Relaxed structures: FeBr2

In a sheet of FeBr2, every Fe atom was replaced by Mn or Sn. Each began in the structure of FeBr2, and the atoms and the in-plane lattice relaxed within its symmetry.

A sheet of FeBr2, spin-polarized, relaxed in LDA (SIESTA):
3
Lattice="3.5547 0 0 -1.7774 3.0785 0 0 0 16.0147" pbc="T T F"
Br 1.777 1.026 6.503
Fe 0 0 8.007
Br 0 2.052 9.512

A sheet of MnBr2, spin-polarized, not the ground state, relaxed in PBEsol (GPAW):
3
Lattice="3.8078 0 0 -1.9039 3.2976 0 0 0 16.0552" pbc="T T F"
Br 1.904 1.099 6.524
Mn 0 0 8.028
Br 0 2.198 9.531

A sheet of MnBr2, spin-polarized, not the ground state, relaxed in LDA (SIESTA):
3
Lattice="3.7163 0 0 -1.8581 3.2184 0 0 0 16.0552" pbc="T T F"
Br 1.858 1.073 6.515
Mn 0 0 8.028
Br 0 2.146 9.541

A sheet of SnBr2, relaxed in PBEsol (GPAW):
3
Lattice="4.2739 0 0 -2.1369 3.7013 0 0 0 16.0744" pbc="T T F"
Br 2.137 1.234 6.371
Sn 0 0 8.037
Br 0 2.468 9.704

A sheet of SnBr2, relaxed in LDA (SIESTA):
3
Lattice="4.1992 0 0 -2.0996 3.6366 0 0 0 16.0744" pbc="T T F"
Br 2.1 1.212 6.336
Sn 0 0 8.037
Br 0 2.424 9.738

A sheet of MnBr2, held on the lattice of FeBr2, spin-polarized, relaxed in PBEsol (GPAW):
3
Lattice="3.6337 0 0 -1.8169 3.1469 0 0 0 16.0147" pbc="T T F"
Br 1.817 1.049 6.423
Mn 0 0 8.007
Br 0 2.098 9.591

A sheet of MnBr2, held on the lattice of FeBr2, spin-polarized, relaxed in LDA (SIESTA):
3
Lattice="3.5554 0 0 -1.7777 3.0791 0 0 0 16.0147" pbc="T T F"
Br 1.778 1.026 6.419
Mn 0 0 8.007
Br 0 2.053 9.596
